Hf2TiSe6 (P-31m)

The starting structure is that of HfSe2 (P-3m1), with 1/3 of the Hf replaced by Ti in one ordered arrangement.

VASP relaxed the cell in HSE06+D3, with PBE PAW potentials (Ti_sv, Se, Hf_pv), a 450 eV cutoff, Gaussian smearing of 0.1 eV, 25% exact exchange screened at 0.2 1/Å, Pulay mixing, and energies, forces and stresses corrected to twice the k-points along each axis by r2SCAN's change. That geometry also served for MS1 (VASP) and r2SCAN+rVV10 (VASP). A copy was also relaxed with r2SCAN+D3(BJ) (our DFT code).

Computing times, on virtual CPUs of a shared AMD EPYC server
Method | k-points | One run
HSE06+D3 (VASP) | 3×3×3 | not given
r2SCAN+D3(BJ) (our DFT code) | 5×5×5 | 44 s on 1 CPU
MS1 (VASP) | 5×5×5 | not given
r2SCAN+rVV10 (VASP) | 5×5×5 | not given
One run is the wall time to compute the 9-atom cell from scratch, at fixed geometry with those k-points, plus any analysis of its bands, orbitals and charges, which differs between methods. Semilocal runs correct the energies, forces and stresses of HSE06+D3 (VASP) for a coarse k-mesh, and a single run's time leaves them out.

HSE06+D3 (VASP): In tests on layered crystals, this functional mostly had a layer's own lattice within 1%, but put the layers 2 to 3% too far apart. MS1 is a meta-GGA “made simple”, with one fitted parameter. MS1 typically makes a semiconductor's gap 0.6 eV too narrow. The HSE06+D3 k-mesh is coarse, which can put its gap about 0.05 eV off.

The crystal is trigonal, P-31m (No. 162), with a = 6.359 Å, c = 6.279 Å. Its sites are Ti 1a (0, 0, 0); Se 6k (0, 0.3229, 0.245); Hf 2c (1/3, 2/3, 0).

At 0 K, rVV10 in our DFT code finds no imaginary vibration at the zone centre.

Band gap (eV): HSE06+D3 gives 0.70, r2SCAN+D3(BJ) gives 0.32, MS1 gives 0.31, r2SCAN+rVV10 gives 0.29
Formation energy (eV/atom): r2SCAN+D3(BJ) gives −1.456
Volume per atom (Å³): HSE06+D3 gives 24.43, r2SCAN+D3(BJ) gives 24.14

In HSE06+D3 the gap is indirect; the valence edge is mainly Se p. All-electron LDA in the program FLEUR disagrees on the band gap, giving 0.00 eV. Local-orbital LDA in the program GPAW disagrees on the band gap, giving 0.00 eV.